Relaxed structures: AlB3P4

In AlB3P4, every P atom was replaced by N, As or Sb. Each began in the structure of AlB3P4, and the atoms and the lattice relaxed within its symmetry.

AlB3Sb4 (P-43m), relaxed in r2SCAN (GPAW):
{"group": "P-43m", "cell": {"a": 5.501}, "sites": [["Al", "1a", 0, 0, 0], ["B", "3c", 0, 0.5, 0.5], ["Sb", "4e", 0.2651, 0.2651, 0.7349]]}

AlB3As4 (P-43m), held on the lattice of AlB3P4, relaxed in r2SCAN (GPAW):
{"group": "P-43m", "cell": {"a": 4.805}, "sites": [["Al", "1a", 0, 0, 0], ["As", "4e", 0.2672, 0.2672, 0.7328], ["B", "3c", 0, 0.5, 0.5]]}
